Relaxed structures: SiO2

Biaxial strain was applied to SiO2 in the (0001) plane. Positive strain is tensile. The atoms and the rest of the lattice relaxed, so that the only stress is the imposed one.

SiO2 (P3221), -2% biaxial strain in the (0001) plane, relaxed in r2SCAN (our DFT code):
{"group": "P3_221", "cell": {"a": 4.821, "c": 5.444}, "sites": [["O", "6c", 0.1309, 0.7212, 0.5549], ["Si", "3a", 0, 0.4637, "1/3"]]}

SiO2 (P3221), -2% biaxial strain in the (0001) plane, relaxed in SCAN+rVV10 (VASP):
{"group": "P3_221", "cell": {"a": 4.776, "c": 5.414}, "sites": [["O", "6c", 0.1237, 0.7157, 0.5588], ["Si", "3a", 0, 0.4601, "1/3"]]}

SiO2 (P3221), -1% biaxial strain in the (0001) plane, relaxed in r2SCAN (our DFT code):
{"group": "P3_221", "cell": {"a": 4.87, "c": 5.43}, "sites": [["O", "6c", 0.1373, 0.7259, 0.5521], ["Si", "3a", 0, 0.4662, "1/3"]]}

SiO2 (P3221), -1% biaxial strain in the (0001) plane, relaxed in SCAN+rVV10 (VASP):
{"group": "P3_221", "cell": {"a": 4.825, "c": 5.399}, "sites": [["O", "6c", 0.1298, 0.7198, 0.5564], ["Si", "3a", 0, 0.4624, "1/3"]]}

SiO2 (P3221), +1% biaxial strain in the (0001) plane, relaxed in r2SCAN (our DFT code):
{"group": "P3_221", "cell": {"a": 4.969, "c": 5.405}, "sites": [["O", "6c", 0.1512, 0.7365, 0.5449], ["Si", "3a", 0, 0.472, "1/3"]]}

SiO2 (P3221), +1% biaxial strain in the (0001) plane, relaxed in SCAN+rVV10 (VASP):
{"group": "P3_221", "cell": {"a": 4.923, "c": 5.373}, "sites": [["O", "6c", 0.143, 0.7296, 0.5503], ["Si", "3a", 0, 0.468, "1/3"]]}

SiO2 (P3221), +2% biaxial strain in the (0001) plane, relaxed in r2SCAN (our DFT code):
{"group": "P3_221", "cell": {"a": 5.018, "c": 5.395}, "sites": [["O", "6c", 0.1589, 0.7427, 0.5403], ["Si", "3a", 0, 0.4754, "1/3"]]}

SiO2 (P3221), +2% biaxial strain in the (0001) plane, relaxed in SCAN+rVV10 (VASP):
{"group": "P3_221", "cell": {"a": 4.971, "c": 5.356}, "sites": [["O", "6c", 0.1495, 0.7346, 0.5469], ["Si", "3a", 0, 0.4707, "1/3"]]}

SiO2 (P3221), +2% biaxial strain in the (0001) plane, other dimensions held, relaxed in r2SCAN (our DFT code):
{"group": "P3_221", "cell": {"a": 5.018, "c": 5.415}, "sites": [["O", "6c", 0.1603, 0.744, 0.539], ["Si", "3a", 0, 0.4762, "1/3"]]}

SiO2 (P3221), +2% biaxial strain in the (0001) plane, other dimensions held, relaxed in SCAN+rVV10 (VASP):
{"group": "P3_221", "cell": {"a": 4.971, "c": 5.384}, "sites": [["O", "6c", 0.1512, 0.7359, 0.5454], ["Si", "3a", 0, 0.4716, "1/3"]]}
